Relaxed structures: MgTiIrPt

In MgTiIrPt, one Pt atom in 8 was replaced by Co, Ni or Pd. All runs used one cell of 32 atoms, in which the atoms and the lattice relaxed.

MgTiIrPt (I-4m2), relaxed in r2SCAN+rVV10:
{"group": "I-4m2", "cell": {"a": 4.151, "c": 6.906}, "sites": [["Ir", "2c", 0, 0.5, 0.25], ["Mg", "2a", 0, 0, 0], ["Pt", "2d", 0, 0.5, 0.75], ["Ti", "2b", 0, 0, 0.5]]}

MgTiIrPt (I-4m2), relaxed in HSE06:
{"group": "I-4m2", "cell": {"a": 4.151, "c": 6.904}, "sites": [["Ir", "2c", 0, 0.5, 0.25], ["Mg", "2a", 0, 0, 0], ["Pt", "2d", 0, 0.5, 0.75], ["Ti", "2b", 0, 0, 0.5]]}

Co substituting for Pt in MgTiIrPt (I-4m2), 1 in 8, relaxed in r2SCAN:
{"group": "I-4m2", "cell": {"a": 8.353, "c": 13.64}, "sites": [["Co", "2d", 0, 0.5, 0.75], ["Ir", "2a", 0, 0, 0], ["Ir", "2b", 0, 0, 0.5], ["Ir", "4f", 0, 0.5, 0.502], ["Ir", "8h", 0.2491, 0.2509, 0.75], ["Mg", "8i", 0, 0.2487, 0.3758], ["Mg", "8i", 0, 0.2518, 0.8733], ["Pt", "2c", 0, 0.5, 0.25], ["Pt", "4e", 0, 0, 0.2495], ["Pt", "8g", 0.2499, 0.2499, 0], ["Ti", "8i", 0, 0.2507, 0.1239], ["Ti", "8i", 0, 0.2554, 0.6297]]}

Co substituting for Pt in MgTiIrPt (I-4m2), 1 in 8, relaxed in PBEsol:
{"group": "I-4m2", "cell": {"a": 8.293, "c": 13.658}, "sites": [["Co", "2d", 0, 0.5, 0.75], ["Ir", "2a", 0, 0, 0], ["Ir", "2b", 0, 0, 0.5], ["Ir", "4f", 0, 0.5, 0.5013], ["Ir", "8h", 0.2493, 0.2507, 0.75], ["Mg", "8i", 0, 0.2484, 0.3757], ["Mg", "8i", 0, 0.2521, 0.8733], ["Pt", "2c", 0, 0.5, 0.25], ["Pt", "4e", 0, 0, 0.2495], ["Pt", "8g", 0.25, 0.25, 0], ["Ti", "8i", 0, 0.2504, 0.1239], ["Ti", "8i", 0, 0.2559, 0.6299]]}

Co substituting for Pt in MgTiIrPt (I-4m2), 1 in 8, relaxed in r2SCAN+rVV10:
{"group": "I-4m2", "cell": {"a": 8.327, "c": 13.603}, "sites": [["Co", "2d", 0, 0.5, 0.75], ["Ir", "2a", 0, 0, 0], ["Ir", "2b", 0, 0, 0.5], ["Ir", "4f", 0, 0.5, 0.5019], ["Ir", "8h", 0.2492, 0.2508, 0.75], ["Mg", "8i", 0, 0.2487, 0.3758], ["Mg", "8i", 0, 0.2519, 0.8733], ["Pt", "2c", 0, 0.5, 0.25], ["Pt", "4e", 0, 0, 0.2495], ["Pt", "8g", 0.2499, 0.2499, 0], ["Ti", "8i", 0, 0.2506, 0.124], ["Ti", "8i", 0, 0.2554, 0.6296]]}

Co substituting for Pt in MgTiIrPt (I-4m2), 1 in 8, relaxed in HSE06:
{"group": "I-4m2", "cell": {"a": 8.329, "c": 13.589}, "sites": [["Co", "2d", 0, 0.5, 0.75], ["Ir", "2a", 0, 0, 0], ["Ir", "2b", 0, 0, 0.5], ["Ir", "4f", 0, 0.5, 0.5024], ["Ir", "8h", 0.2493, 0.2507, 0.75], ["Mg", "8i", 0, 0.2491, 0.3758], ["Mg", "8i", 0, 0.2522, 0.8729], ["Pt", "2c", 0, 0.5, 0.25], ["Pt", "4e", 0, 0, 0.2495], ["Pt", "8g", 0.2498, 0.2498, 0], ["Ti", "8i", 0, 0.2507, 0.124], ["Ti", "8i", 0, 0.2548, 0.6296]]}

Ni substituting for Pt in MgTiIrPt (I-4m2), 1 in 8, relaxed in r2SCAN:
{"group": "I-4m2", "cell": {"a": 8.331, "c": 13.74}, "sites": [["Ir", "2a", 0, 0, 0], ["Ir", "2b", 0, 0, 0.5], ["Ir", "4f", 0, 0.5, 0.5004], ["Ir", "8h", 0.2479, 0.2521, 0.75], ["Mg", "8i", 0, 0.2494, 0.3751], ["Mg", "8i", 0, 0.2528, 0.8736], ["Ni", "2d", 0, 0.5, 0.75], ["Pt", "2c", 0, 0.5, 0.25], ["Pt", "4e", 0, 0, 0.25], ["Pt", "8g", 0.2498, 0.2498, 0], ["Ti", "8i", 0, 0.2487, 0.1247], ["Ti", "8i", 0, 0.2532, 0.6271]]}

Ni substituting for Pt in MgTiIrPt (I-4m2), 1 in 8, relaxed in PBEsol:
{"group": "I-4m2", "cell": {"a": 8.273, "c": 13.75}, "sites": [["Ir", "2a", 0, 0, 0], ["Ir", "2b", 0, 0, 0.5], ["Ir", "4f", 0, 0.5, 0.5002], ["Ir", "8h", 0.2482, 0.2518, 0.75], ["Mg", "8i", 0, 0.2493, 0.3751], ["Mg", "8i", 0, 0.2531, 0.8736], ["Ni", "2d", 0, 0.5, 0.75], ["Pt", "2c", 0, 0.5, 0.25], ["Pt", "4e", 0, 0, 0.2499], ["Pt", "8g", 0.2498, 0.2498, 0], ["Ti", "8i", 0, 0.2487, 0.1246], ["Ti", "8i", 0, 0.2531, 0.6271]]}

Ni substituting for Pt in MgTiIrPt (I-4m2), 1 in 8, relaxed in r2SCAN+rVV10:
{"group": "I-4m2", "cell": {"a": 8.304, "c": 13.703}, "sites": [["Ir", "2a", 0, 0, 0], ["Ir", "2b", 0, 0, 0.5], ["Ir", "4f", 0, 0.5, 0.5003], ["Ir", "8h", 0.2479, 0.2521, 0.75], ["Mg", "8i", 0, 0.2493, 0.3751], ["Mg", "8i", 0, 0.2529, 0.8736], ["Ni", "2d", 0, 0.5, 0.75], ["Pt", "2c", 0, 0.5, 0.25], ["Pt", "4e", 0, 0, 0.25], ["Pt", "8g", 0.2498, 0.2498, 0], ["Ti", "8i", 0, 0.2487, 0.1247], ["Ti", "8i", 0, 0.2533, 0.627]]}

Ni substituting for Pt in MgTiIrPt (I-4m2), 1 in 8, relaxed in HSE06:
{"group": "I-4m2", "cell": {"a": 8.306, "c": 13.692}, "sites": [["Ir", "2a", 0, 0, 0], ["Ir", "2b", 0, 0, 0.5], ["Ir", "4f", 0, 0.5, 0.0006], ["Ir", "8h", 0.2478, 0.2522, 0.75], ["Mg", "8i", 0, 0.2494, 0.3749], ["Mg", "8i", 0, 0.2534, 0.8736], ["Ni", "2d", 0, 0.5, 0.75], ["Pt", "2c", 0, 0.5, 0.25], ["Pt", "4e", 0, 0, 0.2503], ["Pt", "8g", 0.2497, 0.2497, 0], ["Ti", "8i", 0, 0.2479, 0.1248], ["Ti", "8i", 0, 0.2529, 0.6267]]}

Pd substituting for Pt in MgTiIrPt (I-4m2), 1 in 8, relaxed in r2SCAN:
{"group": "I-4m2", "cell": {"a": 8.348, "c": 13.788}, "sites": [["Ir", "2a", 0, 0, 0], ["Ir", "2b", 0, 0, 0.5], ["Ir", "4f", 0, 0.5, 0.5003], ["Ir", "8h", 0.2499, 0.2501, 0.75], ["Mg", "8i", 0, 0.2505, 0.375], ["Mg", "8i", 0, 0.2509, 0.8746], ["Pd", "2d", 0, 0.5, 0.75], ["Pt", "2c", 0, 0.5, 0.25], ["Pt", "4e", 0, 0, 0.25], ["Pt", "8g", 0.2499, 0.2499, 0], ["Ti", "8i", 0, 0.2493, 0.6248], ["Ti", "8i", 0, 0.2493, 0.1253]]}

Pd substituting for Pt in MgTiIrPt (I-4m2), 1 in 8, relaxed in PBEsol:
{"group": "I-4m2", "cell": {"a": 8.288, "c": 13.806}, "sites": [["Ir", "2a", 0, 0, 0], ["Ir", "2b", 0, 0, 0.5], ["Ir", "4f", 0, 0.5, 0.5003], ["Ir", "8h", 0.25, 0.25, 0.75], ["Mg", "8i", 0, 0.2505, 0.375], ["Mg", "8i", 0, 0.251, 0.8745], ["Pd", "2d", 0, 0.5, 0.75], ["Pt", "2c", 0, 0.5, 0.25], ["Pt", "4e", 0, 0, 0.25], ["Pt", "8g", 0.2499, 0.2499, 0], ["Ti", "8i", 0, 0.2492, 0.6248], ["Ti", "8i", 0, 0.2493, 0.1253]]}

Pd substituting for Pt in MgTiIrPt (I-4m2), 1 in 8, relaxed in r2SCAN+rVV10:
{"group": "I-4m2", "cell": {"a": 8.321, "c": 13.754}, "sites": [["Ir", "2a", 0, 0, 0], ["Ir", "2b", 0, 0, 0.5], ["Ir", "4f", 0, 0.5, 0.5002], ["Ir", "8h", 0.2499, 0.2501, 0.75], ["Mg", "8i", 0, 0.2504, 0.375], ["Mg", "8i", 0, 0.2509, 0.8746], ["Pd", "2d", 0, 0.5, 0.75], ["Pt", "2c", 0, 0.5, 0.25], ["Pt", "4e", 0, 0, 0.25], ["Pt", "8g", 0.2499, 0.2499, 0], ["Ti", "8i", 0, 0.2493, 0.1253], ["Ti", "8i", 0, 0.2494, 0.6248]]}

Pd substituting for Pt in MgTiIrPt (I-4m2), 1 in 8, relaxed in HSE06:
{"group": "I-4m2", "cell": {"a": 8.316, "c": 13.765}, "sites": [["Ir", "2a", 0, 0, 0], ["Ir", "2b", 0, 0, 0.5], ["Ir", "4f", 0, 0.5, 0.0004], ["Ir", "8h", 0.2498, 0.2502, 0.75], ["Mg", "8i", 0, 0.2503, 0.3748], ["Mg", "8i", 0, 0.2513, 0.8747], ["Pd", "2d", 0, 0.5, 0.75], ["Pt", "2c", 0, 0.5, 0.25], ["Pt", "4e", 0, 0, 0.2501], ["Pt", "8g", 0.2499, 0.2499, 0], ["Ti", "8i", 0, 0.2489, 0.1253], ["Ti", "8i", 0, 0.2494, 0.6246]]}
